Relaxed structures: CoSi

Films of CoSi with (001) faces were cut to different thicknesses. Each has the bulk's composition, and bare surfaces. The in-plane lattice was held at the bulk's, and all atoms relaxed.

The (001) surface of CoSi (P213), 4.4 Å film, relaxed in PBE (GPAW):
8
Lattice="4.441 0 0 0 4.441 0 0 0 16.1436" pbc="T T F"
Si 2.93 1.626 6.646
Co 3.753 3.818 6.696
Si 1.526 3.76 7.235
Co 0.673 1.55 7.387
Co 2.893 0.67 8.756
Si 3.747 2.901 8.909
Co 1.532 2.844 9.447
Si 0.71 0.595 9.497

The (001) surface of CoSi (P213), 6.6 Å film, relaxed in PBE (GPAW):
12
Lattice="4.441 0 0 0 4.441 0 0 0 18.3582" pbc="T T F"
Si 2.955 1.588 6.609
Co 3.764 3.794 6.648
Si 1.537 3.737 7.235
Co 0.697 1.548 7.433
Co 2.854 0.646 8.763
Si 3.752 2.89 8.775
Si 0.689 0.669 9.583
Co 1.587 2.866 9.595
Co 3.744 3.768 10.925
Si 2.904 1.517 11.124
Co 0.677 1.574 11.71
Si 1.486 3.808 11.749

The (001) surface of CoSi (P213), 8.9 Å film, relaxed in PBE (GPAW):
16
Lattice="4.441 0 0 0 4.441 0 0 0 20.5728" pbc="T T F"
Si 2.942 1.624 6.6
Co 3.749 3.833 6.639
Si 1.522 3.773 7.232
Co 0.681 1.586 7.435
Co 2.858 0.668 8.745
Si 3.743 2.926 8.766
Si 0.692 0.688 9.575
Co 1.578 2.872 9.625
Co 3.798 3.79 10.948
Si 2.912 1.533 10.998
Co 0.637 1.553 11.828
Si 1.523 3.735 11.807
Co 2.902 0.634 13.138
Si 3.742 2.889 13.341
Co 1.529 2.829 13.934
Si 0.721 0.597 13.973
